LuCuCdAs2 (P3m1)

LuCuCdAs2 was built from LuCuZnAs2 (P3m1) by replacing Zn by Cd.

r2SCAN: meta-GGA DFT (VASP), gave the structure
HSEsol: hybrid DFT (VASP), at the r2SCAN geometry
PBEsol: plane-wave DFT (VASP), relaxed for itself
PET-MAD-S 1.6: machine-learned potential, relaxed for itself

Computing times, on virtual CPUs of a shared Intel Xeon server
Method | k-points | One run
r2SCAN (VASP) | 11×11×6 | not given
r2SCAN (GPAW) | 11×11×6 | 4 min on 8 CPUs
PBEsol (VASP) | 11×11×6 | not given
r2SCAN+D3(BJ) (VASP) | 11×11×6 | not given
HSEsol (VASP) | 6×6×3 | not given
PET-MAD-S 1.6 | n/a | under 1 s on 1 CPU
One run is the wall time to compute the 5-atom cell from scratch, at fixed geometry with those k-points, plus any analysis of its bands, orbitals and charges, which differs between methods.

An atom moved by 0.8 Å as the cell relaxed, so its bonds may not be those that it was built with.

data_LuCuCdAs2
_symmetry_space_group_name_H-M 'P3m1'
_symmetry_Int_Tables_number 156
_cell_length_a 4.159
_cell_length_b 4.159
_cell_length_c 7.193
_cell_angle_alpha 90
_cell_angle_beta 90
_cell_angle_gamma 120
loop_
_atom_site_label
_atom_site_fract_x
_atom_site_fract_y
_atom_site_fract_z
Cu1 0.3333 0.6667 0.2636
Cd1 0 0 0.6334
As1 0.3333 0.6667 0.8097
As2 0 0 0.2681
Lu1 0.6667 0.3333 0.0252

Cd has 4 As at 2.63 to 2.72 Å.

At 0 K, PBEsol finds no imaginary vibration at the zone centre.

Property | r2SCAN | HSEsol | PBEsol | PET-MAD-S 1.6
Band gap (eV) | 0.19 | 0.48 | 0.11 | n/a
Formation energy (eV/atom) | −0.702 | n/a | −0.551 | −0.706
Volume per atom (Å³) | 21.55 | n/a | 21.12 | 21.50
Bulk modulus (GPa) | n/a | n/a | n/a | 66
Highest TO phonon at Γ (cm⁻¹) | n/a | n/a | 229 | 214